Relaxed structures: In2GaAs2Sb

Biaxial strain was applied to In2GaAs2Sb in the (100) plane. Positive strain is tensile. Indices refer to the conventional cell of the ordered crystal (Cm). The atoms and the rest of the lattice relaxed, so that the only stress is the imposed one.

In2GaAs2Sb (Cm), -0.8% biaxial strain in the (100) plane, relaxed in r2SCAN (VASP):
{"group": "Cm", "cell": {"a": 14.374, "b": 4.277, "c": 6.068, "beta": 114.71}, "sites": [["As", "2a", 0.3418, 0, 0.3281], ["As", "2a", 0.4978, 0.5, 0.0208], ["Ga", "2a", 0.4917, 0, 0.2334], ["In", "2a", 0.1648, 0, 0.9394], ["In", "2a", 0.3442, 0.5, 0.5848], ["Sb", "2a", 0.1597, 0.5, 0.6435]]}

In2GaAs2Sb (Cm), -0.8% biaxial strain in the (100) plane, relaxed in PBEsol (VASP):
{"group": "Cm", "cell": {"a": 14.325, "b": 4.264, "c": 6.042, "beta": 114.69}, "sites": [["As", "2a", 0.3415, 0, 0.3281], ["As", "2a", 0.4979, 0.5, 0.0209], ["Ga", "2a", 0.4917, 0, 0.233], ["In", "2a", 0.1649, 0, 0.9393], ["In", "2a", 0.3442, 0.5, 0.5851], ["Sb", "2a", 0.1598, 0.5, 0.6435]]}

In2GaAs2Sb (Cm), +0.8% biaxial strain in the (100) plane, relaxed in r2SCAN (VASP):
{"group": "Cm", "cell": {"a": 14.302, "b": 4.346, "c": 6.166, "beta": 115.3}, "sites": [["As", "2a", 0.3418, 0, 0.33], ["As", "2a", 0.4976, 0.5, 0.0219], ["Ga", "2a", 0.4918, 0, 0.2325], ["In", "2a", 0.1645, 0, 0.9365], ["In", "2a", 0.3445, 0.5, 0.5827], ["Sb", "2a", 0.1599, 0.5, 0.6463]]}

In2GaAs2Sb (Cm), +0.8% biaxial strain in the (100) plane, relaxed in PBEsol (VASP):
{"group": "Cm", "cell": {"a": 14.246, "b": 4.333, "c": 6.14, "beta": 115.29}, "sites": [["As", "2a", 0.3416, 0, 0.3302], ["As", "2a", 0.4976, 0.5, 0.0221], ["Ga", "2a", 0.4918, 0, 0.2321], ["In", "2a", 0.1645, 0, 0.9363], ["In", "2a", 0.3445, 0.5, 0.5828], ["Sb", "2a", 0.16, 0.5, 0.6465]]}

In2GaAs2Sb (Cm), +1.6% biaxial strain in the (100) plane, relaxed in r2SCAN (VASP):
{"group": "Cm", "cell": {"a": 14.272, "b": 4.381, "c": 6.215, "beta": 115.59}, "sites": [["As", "2a", 0.3419, 0, 0.3309], ["As", "2a", 0.4975, 0.5, 0.0223], ["Ga", "2a", 0.4918, 0, 0.2323], ["In", "2a", 0.1644, 0, 0.9352], ["In", "2a", 0.3445, 0.5, 0.5817], ["Sb", "2a", 0.16, 0.5, 0.6477]]}

In2GaAs2Sb (Cm), +1.6% biaxial strain in the (100) plane, relaxed in PBEsol (VASP):
{"group": "Cm", "cell": {"a": 14.211, "b": 4.368, "c": 6.189, "beta": 115.6}, "sites": [["As", "2a", 0.3417, 0, 0.3312], ["As", "2a", 0.4975, 0.5, 0.0226], ["Ga", "2a", 0.4919, 0, 0.2317], ["In", "2a", 0.1643, 0, 0.9348], ["In", "2a", 0.3445, 0.5, 0.5817], ["Sb", "2a", 0.1601, 0.5, 0.648]]}

In2GaAs2Sb (Cm), +1.6% biaxial strain in the (100) plane, other dimensions held, relaxed in r2SCAN (VASP):
{"group": "Cm", "cell": {"a": 14.378, "b": 4.381, "c": 6.215, "beta": 115.36}, "sites": [["As", "2a", 0.3418, 0, 0.3302], ["As", "2a", 0.4976, 0.5, 0.0216], ["Ga", "2a", 0.4918, 0, 0.2329], ["In", "2a", 0.1645, 0, 0.936], ["In", "2a", 0.3444, 0.5, 0.5825], ["Sb", "2a", 0.1599, 0.5, 0.6469]]}

In2GaAs2Sb (Cm), +1.6% biaxial strain in the (100) plane, other dimensions held, relaxed in PBEsol (VASP):
{"group": "Cm", "cell": {"a": 14.324, "b": 4.368, "c": 6.189, "beta": 115.34}, "sites": [["As", "2a", 0.3416, 0, 0.3303], ["As", "2a", 0.4976, 0.5, 0.0218], ["Ga", "2a", 0.4919, 0, 0.2325], ["In", "2a", 0.1645, 0, 0.9357], ["In", "2a", 0.3444, 0.5, 0.5825], ["Sb", "2a", 0.16, 0.5, 0.6472]]}
